Computed properties of AuInSn (P4/nmm)

AuInSn was derived from AuInSb (P4/nmm; itself made from AuIn2 by substitution) by replacing Sb by Sn.

r2SCAN: meta-GGA DFT (VASP), gave the structure
PBEsol: plane-wave DFT (VASP), relaxed for itself
SevenNet-0: machine-learned potential, relaxed for itself

Computing times, on virtual CPUs of a shared Intel Xeon server
Method | k-points | One run
r2SCAN (VASP) | 8×8×6 | 5.2 min on 1 CPU
PBEsol (VASP) | 8×8×6 | 3.2 min on 1 CPU
rSCAN (VASP) | 8×8×6 | 5.3 min on 1 CPU
SevenNet-0 | n/a | under 1 s on 1 CPU
One run is the wall time to compute the 6-atom cell from scratch, at fixed geometry with those k-points, plus any analysis of its bands, orbitals and charges, which differs between methods.

The density of states is a broadened average over interpolated bands, and can be 20% or more from the value at the Fermi level itself.

The crystal is tetragonal (P4/nmm). Its primitive cell in POSCAR format:
AuInSn
1.0
4.6854 0 0
0 4.6854 0
0 0 6.6908
In Sn Au
2 2 2
Direct
0.5 0.5 0
0 0 0
0.5 0.5 0.5
0 0 0.5
0.5 0 0.7541
0 0.5 0.2459

At 0 K, PBEsol finds no imaginary vibration at the zone centre.

Formation energy (eV/atom): r2SCAN gives −0.185, PBEsol gives −0.208, SevenNet-0 gives −0.215
Volume per atom (Å³): r2SCAN gives 24.48, PBEsol gives 24.02, SevenNet-0 gives 25.65
Bulk modulus (GPa): PBEsol gives 73, SevenNet-0 gives 48
Density of states at E_F (states/eV per atom): r2SCAN gives 0.36, PBEsol gives 0.39
Highest phonon at Γ (cm⁻¹): PBEsol gives 144, SevenNet-0 gives 111

It has no band gap in r2SCAN.